Computed properties of TiMo3Se2Te6 (P3m1)

The starting structure is that of MoTe2 (P6_3/mmc), with 1/4 of the Mo replaced by Ti and 1/4 of the Te replaced by Se in one ordered arrangement.

VASP relaxed the cell in r2SCAN+rVV10, with PBE PAW potentials (Ti_sv, Se, Mo_sv, Te), a 450 eV cutoff, Gaussian smearing of 0.1 eV. That geometry also served for TPSS (VASP) and LDA (GPAW). A copy was also relaxed with rev-vdW-DF2 (VASP).

Computing times, on virtual CPUs of a shared Intel Xeon server
Method | k-points | One run
r2SCAN+rVV10 (VASP) | 10×10×1 | not given
rev-vdW-DF2 (VASP) | 10×10×1 | not given
LDA (GPAW) | 10×10×1 | 4.9 min on 2 CPUs
TPSS (VASP) | 10×10×1 | not given
One run is the wall time to compute the 12-atom cell from scratch, at fixed geometry with those k-points, plus any analysis of its bands, orbitals and charges, which differs between methods.

The density of states is a broadened average over interpolated bands, and can be 20% or more from the value at the Fermi level itself.

The crystal is trigonal (P3m1). Its primitive cell in POSCAR format:
TiMo3Se2Te6
1.0
3.5324 0 0
-1.7662 -3.0592 0
0 0 -27.6782
Ti Se Mo Te
1 2 3 6
Direct
0.6667 0.3333 0.3642
0.3333 0.6667 0.9405
0.3333 0.6667 0.31
0.6667 0.3333 0.8838
0.3333 0.6667 0.6262
0.3333 0.6667 0.124
0.6667 0.3333 0.6912
0.3333 0.6667 0.8181
0.6667 0.3333 0.561
0.6667 0.3333 0.1891
0.3333 0.6667 0.4328
0.6667 0.3333 0.059

Method | Formation energy (eV/atom) | Density of states within 0.4 eV of E_F (states/eV per atom)
r2SCAN+rVV10 | −0.507 | 0.24
rev-vdW-DF2 | −0.440 | 0.34
TPSS | n/a | 0.33
LDA | n/a | 0.30